Crystal record: Co2Ni2Si3Ge (P1)

This crystal was modelled from NiSi (Pnma) by replacing 25% of the Si by Ge in an ordered pattern, then making a 2 + 2 superlattice of Ni and Co (010) planes (on the ordered crystal's own axes).

Structure relaxed by PBE in the program VASP. Also run on that structure: MS2 (VASP). Relaxed separately: the machine-learned potential SevenNet-l3i5.

Computing times, on virtual CPUs of a shared server
Method | k-points | One run
PBE (VASP) | 6×5×5 | 3.7 min on 8 CPUs
MS2 (VASP) | 6×5×5 | 5.3 min on 16 CPUs
SevenNet-l3i5 | n/a | 1.2 s on 1 CPU
One run is the wall time to compute the 16-atom cell from scratch, at fixed geometry with those k-points, plus any analysis of its bands, orbitals and charges, which differs between methods.

The density of states is a broadened average over interpolated bands, and can be 20% or more from the value at the Fermi level itself. The properties listed below are for a state with no moment on Co or Ni.

The crystal is triclinic (P1). Its primitive cell in extended XYZ format, in Å:
16
Lattice="0.0001 -5.2785 -0.003 -5.8835 -0.0055 -0.0004 -0.0006 -0.0038 -6.3592" pbc="T T T"
Ge -3.402 -0.982 -5.561
Ge -3.346 -0.995 -2.398
Si -2.552 -4.283 -3.941
Si -2.436 -4.28 -0.823
Si -5.431 -3.616 -5.537
Si -5.503 -3.63 -2.428
Si -0.372 -1.653 -3.94
Si -0.461 -1.665 -0.822
Co -4.121 -2.648 -3.959
Co -1.753 -2.687 -2.419
Co -4.762 -5.229 -3.961
Co -1.143 -0.021 -2.418
Ni -4.097 -2.682 -0.824
Ni -1.771 -2.689 -5.524
Ni -4.812 -5.229 -0.823
Ni -1.11 -0.014 -5.524

Property | PBE | SevenNet-l3i5 | MS2
Formation energy (eV/atom) | −0.462 | −0.467 | n/a
Volume per atom (Å³) | 12.34 | 12.37 | n/a
Bulk modulus (GPa) | n/a | 162 | n/a
Density of states within 0.4 eV of E_F (states/eV per atom) | 0.34 | n/a | 0.29

It has no band gap in PBE, and the states at the Fermi level are mainly Co d and Ni d.

At 0 K, SevenNet-l3i5 finds no imaginary vibration in a supercell of 32 atoms.